Relaxed structures: WSSe

In a sheet of WSSe, every W atom was replaced by Nb, Mo or Re. Each began in the structure of WSSe, and the atoms and the in-plane lattice relaxed within its symmetry.

A sheet of ReSSe, held on the lattice of WSSe, relaxed in PBEsol (VASP):
3
Lattice="3.2082 0 0 -1.6041 2.7784 0 0 0 16.2615" pbc="T T F"
Se 1.604 0.926 6.478
Re 0 1.852 8.273
S 1.604 0.926 9.731
